Relaxed structures: MoRu3Co2

In MoRu3Co2, every Ru atom was replaced by Ni or Cu. Each began in the structure of MoRu3Co2, and the atoms and the lattice relaxed within its symmetry.

MoRu3Co2 (P-6m2), spin-polarized, relaxed in PBEsol (VASP):
{"group": "P-6m2", "cell": {"a": 2.667, "c": 12.425}, "sites": [["Co", "2g", 0, 0, 0.3409], ["Mo", "1a", 0, 0, 0], ["Ru", "1d", "1/3", "2/3", 0.5], ["Ru", "2h", "1/3", "2/3", 0.1786]]}

MoRu3Co2 (P-6m2), spin-polarized, relaxed in mBEEF (VASP) (doubtful):
{"group": "P-6m2", "cell": {"a": 2.678, "c": 12.441}, "sites": [["Co", "2g", 0, 0, 0.3404], ["Mo", "1a", 0, 0, 0], ["Ru", "1d", "1/3", "2/3", 0.5], ["Ru", "2h", "1/3", "2/3", 0.1754]]}

MoNi3Co2 (P-6m2), spin-polarized, relaxed in mBEEF (VASP):
{"group": "P-6m2", "cell": {"a": 2.552, "c": 12.2}, "sites": [["Co", "2g", 0, 0, 0.3397], ["Mo", "1a", 0, 0, 0], ["Ni", "1d", "1/3", "2/3", 0.5], ["Ni", "2h", "1/3", "2/3", 0.1782]]}

MoCu3Co2 (P-6m2), spin-polarized, relaxed in mBEEF (VASP):
{"group": "P-6m2", "cell": {"a": 2.555, "c": 12.939}, "sites": [["Co", "2g", 0, 0, 0.3392], ["Cu", "1d", "1/3", "2/3", 0.5], ["Cu", "2h", "1/3", "2/3", 0.1787], ["Mo", "1a", 0, 0, 0]]}

MoCu3Co2 (P-6m2), held on the lattice of MoRu3Co2, spin-polarized, relaxed in PBEsol (VASP) (doubtful):
{"group": "P-6m2", "cell": {"a": 2.667, "c": 12.425}, "sites": [["Co", "2g", 0, 0, 0.3407], ["Cu", "1d", "1/3", "2/3", 0.5], ["Cu", "2h", "1/3", "2/3", 0.1796], ["Mo", "1a", 0, 0, 0]]}

MoCu3Co2 (P-6m2), held on the lattice of MoRu3Co2, spin-polarized, relaxed in mBEEF (VASP):
{"group": "P-6m2", "cell": {"a": 2.678, "c": 12.441}, "sites": [["Co", "2g", 0, 0, 0.3388], ["Cu", "1d", "1/3", "2/3", 0.5], ["Cu", "2h", "1/3", "2/3", 0.177], ["Mo", "1a", 0, 0, 0]]}
